Relaxed structures: InGaAl2N4

In InGaAl2N4, one In atom in 4 was replaced by Sc, Zn or Sn. All runs used one cell of 32 atoms, in which the atoms and the lattice relaxed.

InGaAl2N4 (R3m), relaxed in PBE (VASP):
{"group": "R3m", "cell": {"a": 3.246, "c": 32.122}, "sites": [["Al", "3a", 0, 0, 0.0048], ["Al", "3a", 0, 0, 0.7494], ["Ga", "3a", 0, 0, 0.4957], ["In", "3a", 0, 0, 0.2516], ["N", "3a", 0, 0, 0.0641], ["N", "3a", 0, 0, 0.3202], ["N", "3a", 0, 0, 0.556], ["N", "3a", 0, 0, 0.8083]]}

Sc substituting for In in InGaAl2N4 (R3m), 1 in 4, relaxed in PBE (VASP):
{"group": "R3m", "cell": {"a": 6.459, "c": 32.164}, "sites": [["Al", "3a", 0, 0, 0.2506], ["Al", "3a", 0, 0, 0.9952], ["Al", "9b", 0.0001, 0.5, 0.2506], ["Al", "9b", 0.168, 0.336, 0.3286], ["Ga", "3a", 0, 0, 0.5045], ["Ga", "9b", 0.0001, 0.5, 0.5042], ["In", "9b", 0.0006, 0.5003, 0.7484], ["N", "3a", 0, 0, 0.1915], ["N", "3a", 0, 0, 0.4443], ["N", "3a", 0, 0, 0.6804], ["N", "3a", 0, 0, 0.936], ["N", "9b", 0.0004, 0.5002, 0.9359], ["N", "9b", 0.012, 0.506, 0.4437], ["N", "9b", 0.1667, 0.3333, 0.0132], ["N", "9b", 0.1668, 0.3336, 0.525], ["Sc", "3a", 0, 0, 0.7484]]}

Zn substituting for In in InGaAl2N4 (R3m), 1 in 4, relaxed in PBE (VASP):
{"group": "R3m", "cell": {"a": 6.43, "c": 32.041}, "sites": [["Al", "3a", 0, 0, 0.2508], ["Al", "3a", 0, 0, 0.9954], ["Al", "9b", 0.0001, 0.5001, 0.2509], ["Al", "9b", 0.1689, 0.3379, 0.3294], ["Ga", "3a", 0, 0, 0.5048], ["Ga", "9b", 0.0022, 0.5011, 0.5035], ["In", "9b", 0.0016, 0.5008, 0.7479], ["N", "3a", 0, 0, 0.191], ["N", "3a", 0, 0, 0.4443], ["N", "3a", 0, 0, 0.6821], ["N", "3a", 0, 0, 0.9361], ["N", "9b", 0.0159, 0.5079, 0.4429], ["N", "9b", 0.1667, 0.3333, 0.0134], ["N", "9b", 0.1668, 0.3336, 0.2696], ["N", "9b", 0.1669, 0.3337, 0.5251], ["Zn", "3a", 0, 0, 0.7474]]}

Sn substituting for In in InGaAl2N4 (R3m), 1 in 4, relaxed in PBE (VASP):
{"group": "R3m", "cell": {"a": 6.488, "c": 32.297}, "sites": [["Al", "3a", 0, 0, 0.2507], ["Al", "3a", 0, 0, 0.9948], ["Al", "9b", 0, 0.5, 0.2507], ["Al", "9b", 0.0016, 0.5008, 0.995], ["Ga", "3a", 0, 0, 0.5043], ["Ga", "9b", 0.0006, 0.5003, 0.5051], ["In", "9b", 0.1675, 0.3351, 0.081], ["N", "3a", 0, 0, 0.1917], ["N", "3a", 0, 0, 0.4444], ["N", "3a", 0, 0, 0.6803], ["N", "3a", 0, 0, 0.9357], ["N", "9b", 0.0003, 0.5002, 0.192], ["N", "9b", 0.0003, 0.5002, 0.6792], ["N", "9b", 0.0039, 0.5019, 0.4442], ["N", "9b", 0.1668, 0.3335, 0.2692], ["Sn", "3a", 0, 0, 0.7494]]}
